Relaxed structures: ZrNi3Ge2Si2

Shear strain was applied to ZrNi3Ge2Si2 between [010] and [100]. The strain is the decrease of the right angle between them, in hundredths of a radian. Indices refer to the conventional cell of the ordered crystal (Pm). Only the atoms relaxed in the strained cells.

ZrNi3Ge2Si2 (Pm), relaxed in HSE06:
{"group": "Pm", "cell": {"a": 5.027, "b": 3.765, "c": 6.143, "beta": 102.1}, "sites": [["Ge", "1a", 0.2606, 0, 0.2415], ["Ge", "1a", 0.2995, 0, 0.7792], ["Ni", "1a", 0.7995, 0, 0.0103], ["Ni", "1b", 0.0924, 0.5, 0.9008], ["Ni", "1b", 0.2618, 0.5, 0.5237], ["Si", "1b", 0.6398, 0.5, 0.8062], ["Si", "1b", 0.8805, 0.5, 0.2263], ["Zr", "1a", 0.766, 0, 0.512]]}

ZrNi3Ge2Si2 (Pm), +1.8% shear strain between [010] and [100], relaxed in r2SCAN:
8
Lattice="-0.0079 -1.1039 -6.0158 -3.7796 -0.0358 -0.001 0.0432 5.06 0.1464" pbc="T T T"
Ni -1.885 -0.57 -5.363
Si -1.861 2.317 -4.757
Ge -3.772 0.622 -4.678
Ni -1.89 0.727 -3.122
Zr -3.747 3.284 -2.966
Ge -0.015 1.037 -1.44
Si -1.851 4.228 -1.224
Ni -3.734 4 0.068

ZrNi3Ge2Si2 (Pm), +1.8% shear strain between [010] and [100], relaxed in PBEsol:
8
Lattice="-0.0079 -0.8977 -6.0092 -3.8045 -0.0344 -0.0001 0.0435 4.8589 0.0097" pbc="T T T"
Ni -1.894 -0.368 -5.416
Si -1.877 2.269 -4.947
Ge -3.793 0.677 -4.551
Ni -1.895 0.846 -3.076
Zr 0.029 3.233 -3.136
Si -1.868 4.094 -1.403
Ge -0.015 1.182 -1.328
Ni -3.762 3.775 -0.141

ZrNi3Ge2Si2 (Pm), +1.8% shear strain between [010] and [100], relaxed in HSE06:
8
Lattice="-0.0078 -1.1042 -6.043 -3.7646 -0.0356 -0.0011 0.0431 5.0248 0.1538" pbc="T T T"
Ni -1.88 -0.548 -5.43
Si -1.855 2.307 -4.773
Ge -3.757 0.609 -4.663
Ni -1.881 0.719 -3.125
Zr -3.732 3.248 -2.977
Ge -0.014 1.043 -1.42
Si -1.843 4.156 -1.232
Ni -3.72 3.97 0.059

ZrNi3Ge2Si2 (Pm), +3.6% shear strain between [010] and [100], relaxed in r2SCAN:
8
Lattice="-0.0158 -1.1039 -6.0158 -3.7796 -0.0717 -0.0021 0.0865 5.06 0.1464" pbc="T T T"
Ni -1.881 -0.587 -5.366
Si -1.833 2.301 -4.757
Ge -3.765 0.585 -4.678
Ni -1.891 0.708 -3.122
Zr -3.714 3.247 -2.967
Ge -0.03 1.039 -1.438
Si -1.812 4.21 -1.224
Ni -3.689 3.963 0.065

ZrNi3Ge2Si2 (Pm), +3.6% shear strain between [010] and [100], relaxed in PBEsol:
8
Lattice="-0.0159 -0.8977 -6.0092 -3.8045 -0.0688 -0.0001 0.087 4.8589 0.0097" pbc="T T T"
Ni -1.885 -0.383 -5.418
Si -1.852 2.253 -4.948
Ge -3.781 0.641 -4.548
Ni -1.888 0.829 -3.076
Zr 0.058 3.232 -3.136
Si -1.834 4.077 -1.403
Ge -0.03 1.184 -1.325
Ni -3.72 3.737 -0.144

ZrNi3Ge2Si2 (Pm), +3.6% shear strain between [010] and [100], relaxed in HSE06:
8
Lattice="-0.0157 -1.1042 -6.043 -3.7646 -0.0712 -0.0022 0.0861 5.0248 0.1538" pbc="T T T"
Ni -1.878 -0.565 -5.433
Si -1.827 2.291 -4.773
Ge -3.75 0.571 -4.663
Ni -1.88 0.7 -3.126
Zr -3.699 3.212 -2.977
Ge -0.028 1.044 -1.42
Si -1.804 4.139 -1.233
Ni -3.675 3.934 0.057

ZrNi3Ge2Si2 (Pm), +5.4% shear strain between [010] and [100], relaxed in r2SCAN (doubtful):
8
Lattice="-0.0236 -1.1039 -6.0158 -3.7796 -0.1075 -0.0031 0.1297 5.06 0.1464" pbc="T T T"
Ni -1.877 -0.602 -5.37
Si -1.805 2.286 -4.757
Ge -3.759 0.547 -4.676
Ni -1.891 0.689 -3.123
Zr -3.681 3.211 -2.968
Ge -0.044 1.041 -1.436
Si -1.773 4.191 -1.225
Ni -3.644 3.924 0.061

ZrNi3Ge2Si2 (Pm), +5.4% shear strain between [010] and [100], relaxed in PBEsol:
8
Lattice="-0.0238 -0.8977 -6.0092 -3.8045 -0.1032 -0.0002 0.1305 4.8589 0.0097" pbc="T T T"
Ni -1.875 -0.397 -5.421
Si -1.827 2.239 -4.948
Ge -3.768 0.606 -4.544
Ni -1.88 0.812 -3.076
Zr 0.086 3.231 -3.137
Si -1.802 4.06 -1.404
Ge -0.047 1.188 -1.32
Ni -3.68 3.694 -0.148

ZrNi3Ge2Si2 (Pm), +5.4% shear strain between [010] and [100], relaxed in HSE06:
8
Lattice="-0.0235 -1.1042 -6.043 -3.7646 -0.1068 -0.0033 0.1292 5.0248 0.1538" pbc="T T T"
Ni -1.875 -0.581 -5.437
Si -1.8 2.277 -4.773
Ge -3.742 0.533 -4.661
Ni -1.879 0.68 -3.127
Zr -3.666 3.177 -2.978
Ge -0.042 1.046 -1.419
Si -1.765 4.121 -1.233
Ni -3.631 3.896 0.054
